Computed properties of TiVO4 (P-421m)

The starting structure is that of VO2 (P4_2/mnm), with 1/2 of the V replaced by Ti in one ordered arrangement.

How was it computed?
VASP relaxed the cell in PBEsol, with PBE PAW potentials (O, Ti_sv, V_sv), a 520 eV cutoff, Gaussian smearing of 0.1 eV. That geometry also served for r2SCAN (VASP). A copy was also relaxed with the machine-learned potential SevenNet-l3i5.

Computing times, on virtual CPUs of a shared server
Method | k-points | One run
PBEsol (VASP) | 7×7×5 | 2.9 min on 2 CPUs
r2SCAN (VASP) | 7×7×5 | 6 min on 4 CPUs
SevenNet-l3i5 | n/a | 1 s on 1 CPU
One run is the wall time to compute the 12-atom cell from scratch, at fixed geometry with those k-points, plus any analysis of its bands, orbitals and charges, which differs between methods.

PBEsol often misses the gap of magnetic compounds like this one. Bulk TiVO4 was computed with parallel spins. At its relaxed geometry under PBEsol, the lower of two antiparallel starts ends within 15 meV per magnetic atom, so the true order is left open.

What does the calculation predict?
Formation energy (eV/atom): PBEsol gives −2.785
Spin moment per atom (μB): PBEsol gives 0.17, r2SCAN gives 0.17
Volume per atom (Å³): PBEsol gives 10.01, SevenNet-l3i5 gives 10.50
Bulk modulus (GPa): SevenNet-l3i5 gives 219

It has no band gap in PBEsol, and the states at the Fermi level are mainly V d.

What has been measured?
A sample of this composition has been made, with a cell that fits P42/mnm (quoted by Hiroi, 2015).

What is known of its stability?
At 0 K, SevenNet-l3i5 finds a vibration that is very soft or unstable.

Where are the atoms?
The crystal is tetragonal (P-421m). Its primitive cell in POSCAR format:
TiVO4
1.0
4.5616 0 0
0 4.5616 0
0 0 5.7706
O Ti V
8 2 2
Direct
0.8039 0.3039 0.6303
0.1961 0.6961 0.6303
0.3001 0.1999 0.8822
0.6999 0.8001 0.8822
0.8001 0.3001 0.1178
0.1999 0.6999 0.1178
0.3039 0.1961 0.3697
0.6961 0.8039 0.3697
0.5 0 0.6208
0 0.5 0.3792
0 0.5 0.8822
0.5 0 0.1178